Trigonal Co3Cu4 from first principles

This crystal was derived from Pt3Cu4 (R3) by replacing Pt by Co.

How was it computed?
PBEsol: plane-wave DFT (VASP), gave the structure
MACE-MPA-0: machine-learned potential, relaxed for itself
v2-sregTM: meta-GGA DFT (VASP), at the PBEsol geometry
r2SCAN: meta-GGA DFT (GPAW), at the PBEsol geometry

Computing times, on virtual CPUs of a shared Intel Xeon server
Method | k-points | One run
PBEsol (VASP) | 8×8×8 | not given
v2-sregTM (VASP) | 8×8×8 | not given
r2SCAN (GPAW) | 8×8×8 | 11 min on 8 CPUs
MACE-MPA-0 | n/a | under 1 s on 1 CPU
PBEsol+DMFT (w2dynamics) | 8×8×8 | not given
One run is the wall time to compute the 7-atom cell from scratch, at fixed geometry with those k-points, plus any analysis of its bands, orbitals and charges, which differs between methods. DMFT's k-points and times are for primitive cells, which can have fewer atoms, and one run covers its bands and all the iterations of its loop.

v2-sregTM is a simplified and regularised form of Tao and Mo's meta-GGA. The density of states is a broadened average over interpolated bands, and can be 20% or more from the value at the Fermi level itself. The spins were started parallel, and another order may lie lower.

Where are the atoms?
{"space_group": "R3 (No. 146, hexagonal axes)", "abc_angstrom": [6.593, 6.593, 6.089], "angles": [90, 90, 120], "sites": [["Cu", "3a", 0, 0, 0.3341], ["Cu", "9b", 0.142, 0.4257, 0.3325], ["Co", "9b", 0.1899, 0.2311, 0]]}

What does the calculation predict?
Property | Method and value
Formation energy (eV/atom) | PBEsol gives 0.139, MACE-MPA-0 gives 0.138
Spin moment per atom (μB) | PBEsol gives 0.65, v2-sregTM gives 0.70, r2SCAN gives 0.76
Volume per atom (Å³) | PBEsol gives 10.92, MACE-MPA-0 gives 11.50
Bulk modulus (GPa) | MACE-MPA-0 gives 151
Density of states within 0.4 eV of E_F (states/eV per atom) | PBEsol gives 0.90, v2-sregTM gives 0.74, r2SCAN gives 0.64

It has no band gap in PBEsol, and the states at the Fermi level are mainly Co d. Dynamical mean-field theory (PBEsol+DMFT in w2dynamics; U = 7.3 eV and J = 0.88 eV on Co d) describes the paramagnet at 600 K. Such results depend on U and J. The paramagnet is a metal whose quasiparticles are damped, so its mass enhancement is rough. It has a mass enhancement of 2.6 and unscreened d moments of up to 1.0 μB.

What is known of its stability?
At 0 K, MACE-MPA-0 finds no imaginary vibration in a supercell of 56 atoms. In PBEsol it is unstable against its elements.